Relaxed structures: SrTiO3

Biaxial strain was applied to SrTiO3 in the (001) plane. Positive strain is tensile. The atoms and the rest of the lattice relaxed, so that the only stress is the imposed one.

SrTiO3 (Pm-3m), +1% biaxial strain in the (001) plane, relaxed in PBEsol (VASP):
{"group": "P4/mmm", "cell": {"a": 3.935, "c": 3.874}, "sites": [["O", "1c", 0.5, 0.5, 0], ["O", "2e", 0, 0.5, 0.5], ["Sr", "1a", 0, 0, 0], ["Ti", "1d", 0.5, 0.5, 0.5]]}

SrTiO3 (Pm-3m), +2% biaxial strain in the (001) plane, relaxed in PBEsol (VASP):
{"group": "P4/mmm", "cell": {"a": 3.974, "c": 3.853}, "sites": [["O", "1c", 0.5, 0.5, 0], ["O", "2e", 0, 0.5, 0.5], ["Sr", "1a", 0, 0, 0], ["Ti", "1d", 0.5, 0.5, 0.5]]}

SrTiO3 (Pm-3m), +3% biaxial strain in the (001) plane, other dimensions held, relaxed in PBEsol (VASP):
{"group": "P4/mmm", "cell": {"a": 4.013, "c": 3.896}, "sites": [["O", "1c", 0.5, 0.5, 0], ["O", "2e", 0, 0.5, 0.5], ["Sr", "1a", 0, 0, 0], ["Ti", "1d", 0.5, 0.5, 0.5]]}
